Relaxed structures: Si3N4

In Si3N4, one N atom in 16 (site 2 of 4) was replaced by C or O. All runs used one cell of 28 atoms, in which the atoms and the lattice relaxed.

O substituting for N (site 2 of 4) in Si3N4 (P31c), 1 in 16, relaxed in PBE (GPAW):
{"group": "P3", "cell": {"a": 7.904, "c": 5.662}, "sites": [["N", "1a", 0, 0, 0.4884], ["N", "1b", "1/3", "2/3", 0.1421], ["N", "1c", "2/3", "1/3", 0.6363], ["N", "3d", 0.0045, 0.3199, 0.2372], ["N", "3d", 0.0454, 0.6567, 0.4694], ["N", "3d", 0.319, 0.0064, 0.7326], ["N", "3d", 0.3982, 0.3492, 0.9698], ["O", "1a", 0, 0, 0.9888], ["Si", "3d", 0.0832, 0.5696, 0.1978], ["Si", "3d", 0.0871, 0.2526, 0.4889], ["Si", "3d", 0.2649, 0.093, 0.9903], ["Si", "3d", 0.5153, 0.4315, 0.6929]]}
